Monoclinic Zn2Sn2Se3Te3 from first principles

Zn2Sn2Se3Te3 was built from Zn2Si2Se3Te3 (Cm; itself made from As2Se3 by substitution) by replacing Si by Sn.

Method
The geometry is from PBE+D3(BJ) (VASP, 500 eV cutoff) under symmetry constraints.

Computing times, on virtual CPUs of a shared server
Method | k-points | One run
PBE+D3(BJ) (VASP) | 8×8×3 | 5.3 min on 2 CPUs
r2SCAN+D3(BJ) (VASP) | 8×8×3 | 5.4 min on 8 CPUs
One run is the wall time to compute the 10-atom cell from scratch, at fixed geometry with those k-points, plus any analysis of its bands, orbitals and charges, which differs between methods.

The density of states is a broadened average over interpolated bands, and can be 20% or more from the value at the Fermi level itself.

Structure
The crystal is monoclinic, Cm (No. 8), with a = 14.940 Å, b = 3.966 Å, c = 9.617 Å, β = 101.3°. Its sites are Sn 2a (0.3847, 0, 0.487), 2a (0.6767, 0, 0.531); Zn 2a (0.7774, 0, 0.097), 2a (0.1545, 0, 0.924); Se 2a (0.2050, 0, 0.346), 2a (0.8433, 0, 0.687), 2a (0.6134, 0, 0.049); Te 2a (0.9292, 0, 0.279), 2a (0.0716, 0, 0.656), 2a (0.3443, 0, 0.945).

Properties
Method | Formation energy (eV/atom) | Volume per atom (Å³) | Density of states at E_F (states/eV per atom)
PBE+D3(BJ) | −0.202 | 27.94 | 0.35

It has no band gap in PBE+D3(BJ), and the states at the Fermi level are mainly Te p and Se p. With 11×11×4 k-points in place of 8×8×3, PBE+D3(BJ) gives a density of states at E_F of 0.39 states/eV per atom. Local-orbital rev-vdW-DF2 in the program CP2K has no result, as its relaxation didn't settle in 14 steps. Local-orbital LDA in the program SIESTA has no result, as its relaxation didn't settle in 14 steps.